Crystal record: Cu3AgIn3Sn (Pmm2)

This crystal was modelled from Cu4In3Sn (Pmm2; itself made from Au4In3Sn by substitution) by replacing 25% of the Cu by Ag in an ordered pattern.

How was it computed?
PBE: plane-wave DFT (VASP), gave the structure
PET-OMat-S: machine-learned potential, relaxed for itself

Computing times, on virtual CPUs of a shared server
Method | k-points | One run
PBE (VASP) | 11×9×4 | 4.2 min on 2 CPUs
PET-OMat-S | n/a | under 1 s on 1 CPU
One run is the wall time to compute the 8-atom cell from scratch, at fixed geometry with those k-points, plus any analysis of its bands, orbitals and charges, which differs between methods.

The density of states is a broadened average over interpolated bands, and can be 20% or more from the value at the Fermi level itself. The k-mesh alone can make changes of about 3% in the density of states, so its trend here is hardly resolved.

Where are the atoms?
data_Cu3AgIn3Sn
_symmetry_space_group_name_H-M 'Pmm2'
_symmetry_Int_Tables_number 25
_cell_length_a 3.57
_cell_length_b 4.244
_cell_length_c 10.22
_cell_angle_alpha 90
_cell_angle_beta 90
_cell_angle_gamma 90
loop_
_atom_site_label
_atom_site_fract_x
_atom_site_fract_y
_atom_site_fract_z
Ag1 0.5 0.5 0.075
Cu1 0 0.5 0.5732
Cu2 0 0 0.4289
Cu3 0.5 0 0.9147
In1 0 0.5 0.8406
In2 0 0 0.1562
In3 0.5 0 0.6468
Sn1 0.5 0.5 0.3645

What is known of its stability?
At 0 K, PET-OMat-S finds it unstable, with imaginary vibration in a supercell of 32 atoms (down to 55i cm⁻¹). In PBE it is unstable against its elements.

What does the calculation predict?
Formation energy (eV/atom): PBE gives 0.033, PET-OMat-S gives 0.032
Volume per atom (Å³): PBE gives 19.36, PET-OMat-S gives 19.31
Bulk modulus (GPa): PET-OMat-S gives 63
Density of states within 0.4 eV of E_F (states/eV per atom): PBE gives 0.33

It has no band gap in PBE.